Crystal record: MgCdInBi (Pmmm)

MgCdInBi was derived from Mg2InBi (P4/mmm) by replacing 50% of the Mg by Cd in an ordered pattern.

How was it computed?
We optimised the atoms and lattice with plane-wave r2SCAN in our DFT code, keeping the symmetry. For comparison we relaxed it with PBEsol (our DFT code), r2SCAN+SOC (our DFT code) and the machine-learned potential MACE-MPA-0.

Computing times, on virtual CPUs of a shared AMD EPYC server
Method | k-points | One run
r2SCAN (our DFT code) | 8×8×7 | 49 s on 1 CPU
r2SCAN (VASP) | 8×8×7 | not given
PBEsol (our DFT code) | 8×8×7 | 41 s on 1 CPU
r2SCAN+SOC (our DFT code) | 8×8×7 | 50 s on 2 CPUs
mBEEF (VASP) | 8×8×7 | not given
HSE06 (our DFT code) | 7×7×6 | 33 s on 4 CPUs
MACE-MPA-0 | n/a | under 1 s on 1 CPU
One run is the wall time to compute the 4-atom cell from scratch, at fixed geometry with those k-points, plus any analysis of its bands, orbitals and charges, which differs between methods.

The Fermi velocity is from interpolated bands, which at times puts it 10 to 20% too low. The density of states is a broadened average over interpolated bands, and can be 20% or more from the value at the Fermi level itself. The k-mesh alone can make changes of about 3% in the density of states, so its trend here is hardly resolved.

Where are the atoms?
data_MgCdInBi
_symmetry_space_group_name_H-M 'Pmmm'
_symmetry_Int_Tables_number 47
_cell_length_a 4.343
_cell_length_b 4.438
_cell_length_c 5.28
_cell_angle_alpha 90
_cell_angle_beta 90
_cell_angle_gamma 90
loop_
_atom_site_label
_atom_site_fract_x
_atom_site_fract_y
_atom_site_fract_z
Cd1 0.5 0.5 0
Mg1 0.5 0 0.5
In1 0 0 0
Bi1 0 0.5 0.5

What does the calculation predict?
Property | r2SCAN | PBEsol | r2SCAN+SOC | MACE-MPA-0
Formation energy (eV/atom) | −0.018 | −0.049 | −0.009 | −0.036
Volume per atom (Å³) | 25.44 | 24.77 | 25.68 | 26.10
Bulk modulus (GPa) | n/a | 48 | n/a | 43
Density of states at E_F (states/eV per atom) | 0.36 | 0.41 | 0.37 | n/a
Highest phonon at Γ (cm⁻¹) | 169 | 177 | n/a | 153
Mean Fermi velocity (10⁵ m/s) | 10.4 | 9.4 | 9.5 | n/a

It has no band gap in r2SCAN. It has none in HSE06 either.

What is known of its stability?
At 0 K, r2SCAN finds it unstable, with imaginary vibration at the zone centre (down to 45i cm⁻¹).